Computed properties of Zn8Ge (I4/mmm)

Zn8Ge was modelled from Pd8Ge (I4/mmm) by replacing Pd by Zn.

How was it computed?
We optimised the atoms and lattice with plane-wave r2SCAN, keeping the symmetry. For comparison we relaxed it with the hybrid HSE06, PBEsol and the machine-learned potential PET-MAD-S 1.6.

Computing times, on virtual CPUs of a shared AMD EPYC server
Method | k-points | One run
r2SCAN | 8×8×8 | 47 s on 1 CPU
PBEsol | 8×8×8 | 33 s on 1 CPU
r2SCAN+rVV10 | 8×8×8 | 29 s on 1 CPU
HSE06 | 8×8×8 | 72 s on 12 CPUs
HSE12 | 8×8×8 | 50 s on 12 CPUs
PET-MAD-S 1.6 | n/a | under 1 s on 1 CPU
One run is the wall time to compute the 9-atom cell from scratch, at fixed geometry with those k-points, plus any analysis of its bands, orbitals and charges, which differs between methods.

r2SCAN: This metal's shear constants change too much with the k-mesh or smearing to give. HSE06 tends to make a metal's bands too wide and its moments too large, so a GGA is often nearer to measurement. The density of states is a broadened average over interpolated bands, and can be 20% or more from the value at the Fermi level itself.

Where are the atoms?
The crystal is tetragonal (I4/mmm). Its primitive cell in fractional coordinates:
a, b, c = 6.174, 6.174, 6.174 Å; α, β, γ = 95.76°, 95.76°, 143.05°
Ge 0 0 0
Zn 0.3287 0.3287 0.6573
Zn 0.6713 0.6713 0.3427
Zn 0.3287 0.6713 0
Zn 0.6713 0.3287 0
Zn 0 0.3378 0.3378
Zn 0 0.6622 0.6622
Zn 0.3378 0 0.3378
Zn 0.6622 0 0.6622

What does the calculation predict?
Method | Formation energy (eV/atom) | Volume per atom (Å³) | Density of states at E_F (states/eV per atom) | Highest phonon at Γ (cm⁻¹)
r2SCAN | 0.101 | 14.91 | 0.27 | n/a
HSE06 | 0.077 | 15.70 | 0.26 | n/a
PBEsol | 0.066 | 14.72 | 0.28 | 165
PET-MAD-S 1.6 | 0.072 | 14.88 | n/a | 153

It has no band gap in r2SCAN, and the states at the Fermi level are mainly Zn p and Zn s. It has none in HSE06 or HSE12 either.

What is known of its stability?
At 0 K, r2SCAN finds it unstable against strain. In r2SCAN it is unstable against its elements.